Ca9SnGe2O3 (P-3m1)

Ca9SnGe2O3 was derived from Ca3SnO (Pm-3m) by replacing 66.7% of the Sn by Ge in an ordered pattern.

We optimised the atoms and lattice with plane-wave PBE in VASP, keeping the symmetry. For comparison we relaxed it with the machine-learned potential SevenNet-l3i5.

Computing times, on virtual CPUs of a shared server
Method | k-points | One run
PBE (VASP) | 5×5×3 | 4.6 min on 2 CPUs
revTPSS (VASP) | 5×5×3 | 6.3 min on 4 CPUs
SevenNet-l3i5 | n/a | under 1 s on 1 CPU
One run is the wall time to compute the 15-atom cell from scratch, at fixed geometry with those k-points, plus any analysis of its bands, orbitals and charges, which differs between methods.

The crystal is trigonal (P-3m1). Its primitive cell in fractional coordinates:
a, b, c = 6.76, 6.76, 8.272 Å; α, β, γ = 90°, 90°, 60°
O 0 0 0.501
O 0.3333 0.3333 0.1657
O 0.6667 0.6667 0.8333
Ca 0.8347 0.8347 0.6698
Ca 0.1667 0.1667 0.3333
Ca 0.4986 0.4986 0.9968
Ca 0.3306 0.8347 0.6698
Ca 0.6667 0.1667 0.3333
Ca 0.0027 0.4986 0.9968
Ca 0.8347 0.3306 0.6698
Ca 0.1667 0.6667 0.3333
Ca 0.4986 0.0027 0.9968
Ge 0 0 0.999
Ge 0.3333 0.3333 0.6676
Sn 0.6667 0.6667 0.3333

At 0 K, SevenNet-l3i5 finds no imaginary vibration in a supercell of 60 atoms.

Property | Method and value
Formation energy (eV/atom) | PBE gives −1.586, SevenNet-l3i5 gives −1.587
Volume per atom (Å³) | PBE gives 21.82, SevenNet-l3i5 gives 21.80
Bulk modulus (GPa) | SevenNet-l3i5 gives 61

It has no band gap in PBE.